Relaxed structures: ZrTe

Hydrostatic pressure was applied to ZrTe. The atoms and the lattice relaxed at each pressure.

ZrTe (Pnma), relaxed in MS-PBEl (VASP):
{"group": "Pnma", "cell": {"a": 7.369, "b": 3.772, "c": 7.01}, "sites": [["Te", "4c", 0.2066, 0.25, 0.5719], ["Zr", "4c", 0.0084, 0.25, 0.1879]]}

ZrTe (Pnma), relaxed in LDA (SIESTA):
{"group": "Pnma", "cell": {"a": 7.343, "b": 3.72, "c": 6.88}, "sites": [["Te", "4c", 0.2073, 0.25, 0.5722], ["Zr", "4c", 0.0086, 0.25, 0.1893]]}

ZrTe (Pnma), at 1 GPa, relaxed in r2SCAN (VASP):
{"group": "Pnma", "cell": {"a": 7.417, "b": 3.793, "c": 6.972}, "sites": [["Te", "4c", 0.2083, 0.25, 0.5745], ["Zr", "4c", 0.0078, 0.25, 0.1879]]}

ZrTe (Pnma), at 1 GPa, relaxed in PBEsol (VASP):
{"group": "Pnma", "cell": {"a": 7.321, "b": 3.716, "c": 6.919}, "sites": [["Te", "4c", 0.2072, 0.25, 0.571], ["Zr", "4c", 0.0087, 0.25, 0.1897]]}

ZrTe (Pnma), at 1 GPa, relaxed in MS-PBEl (VASP):
{"group": "Pnma", "cell": {"a": 7.346, "b": 3.754, "c": 6.989}, "sites": [["Te", "4c", 0.2062, 0.25, 0.5714], ["Zr", "4c", 0.0085, 0.25, 0.1881]]}

ZrTe (Pnma), at 1 GPa, relaxed in LDA (SIESTA):
{"group": "Pnma", "cell": {"a": 7.331, "b": 3.704, "c": 6.857}, "sites": [["Te", "4c", 0.2071, 0.25, 0.5719], ["Zr", "4c", 0.0087, 0.25, 0.1895]]}

ZrTe (Pnma), at 2 GPa, relaxed in r2SCAN (VASP):
{"group": "Pnma", "cell": {"a": 7.397, "b": 3.776, "c": 6.95}, "sites": [["Te", "4c", 0.208, 0.25, 0.574], ["Zr", "4c", 0.008, 0.25, 0.1882]]}

ZrTe (Pnma), at 2 GPa, relaxed in PBEsol (VASP):
{"group": "Pnma", "cell": {"a": 7.304, "b": 3.7, "c": 6.9}, "sites": [["Te", "4c", 0.207, 0.25, 0.5706], ["Zr", "4c", 0.0088, 0.25, 0.1898]]}

ZrTe (Pnma), at 2 GPa, relaxed in MS-PBEl (VASP):
{"group": "Pnma", "cell": {"a": 7.324, "b": 3.737, "c": 6.969}, "sites": [["Te", "4c", 0.2058, 0.25, 0.571], ["Zr", "4c", 0.0086, 0.25, 0.1883]]}

ZrTe (Pnma), at 2 GPa, relaxed in LDA (SIESTA):
{"group": "Pnma", "cell": {"a": 7.321, "b": 3.687, "c": 6.837}, "sites": [["Te", "4c", 0.2071, 0.25, 0.5715], ["Zr", "4c", 0.0087, 0.25, 0.1897]]}

ZrTe (Pnma), at 3 GPa, relaxed in r2SCAN (VASP):
{"group": "Pnma", "cell": {"a": 7.379, "b": 3.76, "c": 6.929}, "sites": [["Te", "4c", 0.2078, 0.25, 0.5736], ["Zr", "4c", 0.0081, 0.25, 0.1885]]}

ZrTe (Pnma), at 3 GPa, relaxed in PBEsol (VASP):
{"group": "Pnma", "cell": {"a": 7.287, "b": 3.685, "c": 6.881}, "sites": [["Te", "4c", 0.2067, 0.25, 0.5703], ["Zr", "4c", 0.0088, 0.25, 0.19]]}

ZrTe (Pnma), at 3 GPa, relaxed in MS-PBEl (VASP):
{"group": "Pnma", "cell": {"a": 7.304, "b": 3.721, "c": 6.95}, "sites": [["Te", "4c", 0.2055, 0.25, 0.5705], ["Zr", "4c", 0.0087, 0.25, 0.1885]]}

ZrTe (Pnma), at 3 GPa, relaxed in LDA (SIESTA):
{"group": "Pnma", "cell": {"a": 7.307, "b": 3.673, "c": 6.817}, "sites": [["Te", "4c", 0.207, 0.25, 0.5712], ["Zr", "4c", 0.0088, 0.25, 0.1899]]}
